Crystal record: Th2AsO2I (P4mm)

The starting structure is that of ThOSe (P4/nmm), with Se replaced by equal parts of As and I in one ordered arrangement.

PBEsol: plane-wave DFT (our DFT code), gave the structure
HSE03: hybrid DFT (VASP), at the PBEsol geometry
MACE-MPA-0: machine-learned potential, relaxed for itself
r2SCAN: meta-GGA DFT (our DFT code), relaxed for itself

Computing times, on virtual CPUs of a shared Intel Xeon (Granite Rapids) server
Method | k-points | One run
PBEsol (our DFT code) | 9×9×5 | 80 s on 1 CPU
r2SCAN (our DFT code) | 9×9×5 | 47 s on 1 CPU
HSE03 (VASP) | 5×5×3 | not given
MACE-MPA-0 | n/a | under 1 s on 1 CPU
One run is the wall time to compute the 6-atom cell from scratch, at fixed geometry with those k-points, plus any analysis of its bands, orbitals and charges, which differs between methods.

Spin-orbit coupling is left out of the properties listed below, though the crystal holds I and Th. The formation energy's elemental references include the I2 molecule.

data_Th2AsO2I
_symmetry_space_group_name_H-M 'P4mm'
_symmetry_Int_Tables_number 99
_cell_length_a 4.045
_cell_length_b 4.045
_cell_length_c 7.698
_cell_angle_alpha 90
_cell_angle_beta 90
_cell_angle_gamma 90
loop_
_atom_site_label
_atom_site_fract_x
_atom_site_fract_y
_atom_site_fract_z
O1 0 0.5 0.9918
As1 0 0 0.33
I1 0.5 0.5 0.629
Th1 0.5 0.5 0.1955
Th2 0 0 0.8618

Band gap (eV): PBEsol gives 0.16, HSE03 gives 0.60, r2SCAN gives 0.85
Formation energy (eV/atom): PBEsol gives −2.585, MACE-MPA-0 gives −2.589
Volume per atom (Å³): PBEsol gives 20.99, MACE-MPA-0 gives 21.09, r2SCAN gives 22.90
Bulk modulus (GPa): PBEsol gives 43, MACE-MPA-0 gives 100, r2SCAN gives 41
Shear modulus (GPa): PBEsol gives 46, MACE-MPA-0 gives 49, r2SCAN gives 34
Debye temperature from elasticity (K): PBEsol gives 263, MACE-MPA-0 gives 279, r2SCAN gives 232

The PBEsol gap is so narrow that the bands may be crossed or inverted.

At 0 K, PBEsol finds no imaginary vibration at the zone centre.